Monoclinic MnCo2NiB2 from first principles

The starting structure is that of Co2B (I4/mcm), with 1/4 of the Co replaced by Ni and 1/4 of the Co replaced by Mn in one ordered arrangement.

Method
We optimised the atoms and lattice with plane-wave PBEsol in VASP, keeping the symmetry. For comparison we relaxed it with the machine-learned potential PET-OMat-S and LAK (VASP).

Computing times, on virtual CPUs of a shared server
Method | k-points | Work | Runs | Total CPU time
LAK (VASP) | 12×12×11 | 2 cells of 6 atoms, relaxed | 12 | 35 h
PET-OMat-S | n/a | 3 cells of 6 atoms, relaxed, some with phonons and elastic constants | 149 | 0.8 min
This crystal was computed as one of a series. A total includes any relaxation, mostly from another method's geometry, and further runs for band edges, spin states, other properties or references, whose cells and meshes can differ.

The formation energy's elemental references include antiferromagnetic fcc Mn. The density of states is a broadened average over interpolated bands, and can be 20% or more from the value at the Fermi level itself. Bulk MnCo2NiB2 was computed with parallel spins. At its relaxed geometry under PBEsol, one antiparallel start ends about 25 meV per magnetic atom higher, and no other order was tried.

Structure
Monoclinic, Cm (No. 8), with a = 6.895 Å, b = 4.141 Å, c = 4.962 Å, β = 133.8°
B 4b (0.002, 0.252, 0.999)
Mn 2a (0.664, 0, 0.503)
Co 2a (0.168, 0, 0.834), 2a (0.327, 0, 0.491)
Ni 2a (0.837, 0, 0.174)

Properties
Property | Method and value
Formation energy (eV/atom) | PBEsol gives −0.318, PET-OMat-S gives −0.273
Spin moment per atom (μB) | PBEsol gives 0.53, LAK gives 1.13
Volume per atom (Å³) | PBEsol gives 8.52, PET-OMat-S gives 8.87
Bulk modulus (GPa) | PET-OMat-S gives 222
Density of states at E_F (states/eV per atom) | PBEsol gives 1.00, LAK gives 0.31

It has no band gap in PBEsol, and the states at the Fermi level are mainly Co d and Mn d.

Stability
At 0 K, PET-OMat-S finds no imaginary vibration in a supercell of 48 atoms.